Cubic NbCoNi4 from first principles

This crystal was modelled from NbIrNi4 (F-43m) by replacing Ir by Co.

Method
VASP relaxed the cell in r2SCAN, with PBE PAW potentials (Co, Ni, Nb_sv), a 450 eV cutoff, Gaussian smearing of 0.1 eV. A copy was also relaxed with PBEsol (VASP) and the machine-learned potential PET-OMat-S.

Computing times, on virtual CPUs of a shared Intel Xeon server
Method | k-points | One run
r2SCAN (VASP) | 11×11×11 | not given
r2SCAN (GPAW) | 11×11×11 | 4.9 min on 8 CPUs
PBEsol (VASP) | 11×11×11 | not given
MS-B86bl (VASP) | 11×11×11 | not given
PET-OMat-S | n/a | under 1 s on 1 CPU
PBEsol+DMFT (w2dynamics) | 8×8×8 | not given
One run is the wall time to compute the 6-atom cell from scratch, at fixed geometry with those k-points, plus any analysis of its bands, orbitals and charges, which differs between methods. DMFT's k-points and times are for primitive cells, which can have fewer atoms, and one run covers its bands and all the iterations of its loop.

r2SCAN tends to overstate a metal's moments. Bulk NbCoNi4 (NbCoNi4) was computed with parallel spins. At its relaxed geometry under PBEsol, the lower of two antiparallel starts ends about 55 meV per magnetic atom higher, and no other order was tried. That test may not hold for r2SCAN, which finds much larger moments.

Structure
The crystal is cubic (F-43m). Its primitive cell in JSON:
{"lattice_angstrom": [[0.0, 3.2794, 3.2794], [3.2794, 0.0, 3.2794], [3.2794, 3.2794, 0.0]], "species": ["Ni", "Ni", "Ni", "Ni", "Nb", "Co"], "fractional": [[0.3757, 0.8728, 0.3757], [0.3757, 0.3757, 0.8728], [0.3757, 0.3757, 0.3757], [0.8728, 0.3757, 0.3757], [0.0, 0.0, 0.0], [0.75, 0.75, 0.75]]}

Stability
At 0 K, PET-OMat-S finds no imaginary vibration in a supercell of 48 atoms.

Properties
Property | r2SCAN | PBEsol | PET-OMat-S
Formation energy (eV/atom) | −0.160 | −0.153 | −0.116
Spin moment per atom (μB) | 0.35 | 0.30 | n/a
Volume per atom (Å³) | 11.76 | 11.50 | 11.99
Bulk modulus (GPa) | n/a | n/a | 210

It has no band gap in r2SCAN, and the states at the Fermi level are mainly Ni d. Dynamical mean-field theory (PBEsol+DMFT in w2dynamics; U = 7.3 eV and J = 0.88 eV on Co d; U = 3 eV and J = 0.48 eV on Nb d; U = 8.5 eV and J = 0.93 eV on Ni d) describes the paramagnet at 600 K. Such results depend on U and J. The paramagnet is a metal whose quasiparticles are damped, so its mass enhancement is rough. It has a mass enhancement of 3.2 and unscreened d moments of up to 1.3 μB.